Crystal record: ZnPbSeTe (P3m1)

This crystal was modelled from CdHgSeTe (P3m1; itself made from CdSe by substitution) by replacing Cd by Zn, then replacing Hg by Pb.

PBE: plane-wave DFT (our DFT code), gave the structure
HSE06: hybrid DFT (VASP), at the PBE geometry
MACE-MPA-0: machine-learned potential, relaxed for itself

Computing times, on virtual CPUs of a shared Intel Xeon (Granite Rapids) server
Method | k-points | One run
PBE (our DFT code) | 10×10×5 | 83 s on 1 CPU
r2SCAN (our DFT code) | 10×10×5 | 80 s on 1 CPU
HSE06 (VASP) | 5×5×3 | not given
MACE-MPA-0 | n/a | under 1 s on 1 CPU
One run is the wall time to compute the 4-atom cell from scratch, at fixed geometry with those k-points, plus any analysis of its bands, orbitals and charges, which differs between methods.

The cell's proportions changed by 27% as it relaxed. A machine-learned potential finds that this structure, once disturbed, distorts and gains at least 37 meV per atom. The HSE06 k-mesh misses a band edge, which was reached by a step of 0.59 eV along the PBE bands. Spin-orbit coupling is left out of the properties listed below, though the crystal holds Pb and Te. In PBE, the valence edge lies off the points of symmetry and was only roughly located, which at times puts the hole mass 10% or more off.

{"space_group": "P3m1 (No. 156)", "abc_angstrom": [4.189, 4.189, 8.869], "angles": [90, 90, 120], "sites": [["Se", "1b", 0.3333, 0.6667, 0.9245], ["Zn", "1a", 0, 0, 0.9926], ["Te", "1a", 0, 0, 0.3166], ["Pb", "1b", 0.3333, 0.6667, 0.5179]]}

Property | Method and value
Band gap (eV) | PBE gives 0.74, HSE06 gives 1.21
Formation energy (eV/atom) | PBE gives −0.385, MACE-MPA-0 gives −0.402
Volume per atom (Å³) | PBE gives 33.70, MACE-MPA-0 gives 33.98
Harmonic-mean electron mass (m_e) | PBE gives 0.397
Harmonic-mean hole mass (m_e) | PBE gives 0.40

In PBE the gap is indirect; the valence edge is mainly Te p and Se p. Local-orbital WC in the program SIESTA disagrees on the band gap, giving 0.37 eV.

At 0 K, PBE finds it unstable against strain.